Trigonal Cd4S3Te from first principles

Cd4S3Te was built from Zn4S3Te (P3m1; itself made from ZnS by substitution) by replacing Zn by Cd.

Method
Structure relaxed by PBEsol in the program VASP. Also run on that structure: the hybrid HSE06 (VASP). Relaxed separately: the machine-learned potential PET-MAD-S 1.6.

Computing times, on virtual CPUs of a shared server
Method | k-points | One run
PBEsol (VASP) | 7×7×2 | 82 s on 1 CPU
HSE06 (VASP) | 4×4×1 | 4.8 min on 1 CPU
PET-MAD-S 1.6 | n/a | under 1 s on 1 CPU
One run is the wall time to compute the 8-atom cell from scratch, at fixed geometry with those k-points, plus any analysis of its bands, orbitals and charges, which differs between methods.

Spin-orbit coupling is left out of the properties listed below, though the crystal holds Te. The formation energy's elemental references include the S8 molecule.

Structure
{"space_group": "P3m1 (No. 156)", "abc_angstrom": [4.237, 4.237, 13.876], "angles": [90, 90, 120], "sites": [["S", "1c", 0.6667, 0.3333, 0.4523], ["S", "1b", 0.3333, 0.6667, 0.6891], ["S", "1c", 0.6667, 0.3333, 0.9258], ["Cd", "1b", 0.3333, 0.6667, 0.9798], ["Cd", "1c", 0.6667, 0.3333, 0.2713], ["Cd", "1b", 0.3333, 0.6667, 0.5064], ["Cd", "1c", 0.6667, 0.3333, 0.7429], ["Te", "1b", 0.3333, 0.6667, 0.1825]]}

Stability
At 0 K, PBEsol finds no imaginary vibration at the zone centre.

Properties
Property | PBEsol | HSE06 | PET-MAD-S 1.6
Band gap (eV) | 0.00 | 0.78 | n/a
Formation energy (eV/atom) | −0.525 | n/a | −0.733
Volume per atom (Å³) | 26.97 | n/a | 27.54
Bulk modulus (GPa) | 54 | n/a | 53
Shear modulus (GPa) | 15 | n/a | 16
Debye temperature from elasticity (K) | 190 | n/a | 194
Highest TO phonon at Γ (cm⁻¹) | 290 | n/a | 291

It has no band gap in PBEsol.